Computed properties of CuNi2AuN (P4/mmm)

CuNi2AuN was modelled from MgNi2AuN (P4/mmm) by replacing Mg by Cu.

We optimised the atoms and lattice with plane-wave r2SCAN in our DFT code, keeping the symmetry. For comparison we relaxed it with the hybrid HSE06 (our DFT code).

Computing times, on virtual CPUs of a shared AMD EPYC server
Method | k-points | One run
r2SCAN (our DFT code) | 10×10×9 | 44 s on 1 CPU
r2SCAN+rVV10 (VASP) | 10×10×9 | not given
HSE06 (our DFT code) | 8×8×7 | 41 s on 4 CPUs
PBEsol+DMFT (w2dynamics) | 14×14×14 | not given
One run is the wall time to compute the 5-atom cell from scratch, at fixed geometry with those k-points, plus any analysis of its bands, orbitals and charges, which differs between methods. DMFT's k-points and times are for primitive cells, which can have fewer atoms, and one run covers its bands and all the iterations of its loop.

The properties listed below are for a state with no moment on Ni. The plasma energy is the unscreened one, from the bands' slopes on the Fermi surface, which was sampled on a fine grid of its own, and not on the k-mesh. It is not the plasmon's energy, which is shifted by transitions between bands. Among metals that have been measured, Drude fits to optical data mostly come within 10% of such values for simple and noble metals. They are up to about 40% lower for transition metals and their compounds, and lower still for strongly correlated ones. The mean over directions is a root mean square, and can be far from the value in any one direction: here the values in the basal plane and along c differ by a factor of up to 1.6. Spin-orbit coupling can matter with Au: in tests on metals with 5d elements, it lowered the plasma energy by 5% typically and 17% at most. The resistivity is only the part that phonons cause in a perfect, ordered crystal, by the Boltzmann equation with harmonic phonons and no thermal expansion. In tests, half of 74 compounds measured 1.1 to 2 times r2SCAN's value, or 1.2 to 2.1 times PBEsol's, in part from their defects. A quarter measured more, carbides often several times as much, and a few about a third less than was computed. Spin-orbit coupling is left out, and can matter with Au: in tests with Ta, W, Re, Ir and Pt, leaving it out put the resistivity 4 to 36% low. The mean over directions is the inverse of the mean conductivity, and is near a polycrystal's value. HSE06 tends to make a metal's bands too wide and its moments too large, so a GGA is often nearer to measurement.

The crystal is tetragonal (P4/mmm). Its primitive cell in POSCAR format:
CuNi2AuN
1.0
3.7743 0 0
0 3.7743 0
0 0 3.9341
N Cu Ni Au
1 1 2 1
Direct
0 0 0.5
0 0 0
0 0.5 0.5
0.5 0 0.5
0.5 0.5 0

Formation energy (eV/atom): r2SCAN gives −0.025, HSE06 gives 0.000
Volume per atom (Å³): r2SCAN gives 11.21, HSE06 gives 11.22
Resistivity from phonons at 300 K (mean over directions), in μΩ cm: r2SCAN gives 34.5
Drude plasma energy (mean over directions), in eV: r2SCAN gives 3.61

It has no band gap in r2SCAN, and the states at the Fermi level are mainly Ni d. It has none in HSE06 either. Dynamical mean-field theory (PBEsol+DMFT in w2dynamics; U = 8.9 eV and J = 0.93 eV on Ni d; a static U of 6 eV on N p) describes the paramagnet at 600 K. Such results depend on U and J, and some true Mott insulators stay metals. The paramagnet is a Fermi liquid. It has a mass enhancement of 1.5 and no large unscreened d moment.

At 0 K, r2SCAN finds no imaginary vibration in a supercell of 240 atoms.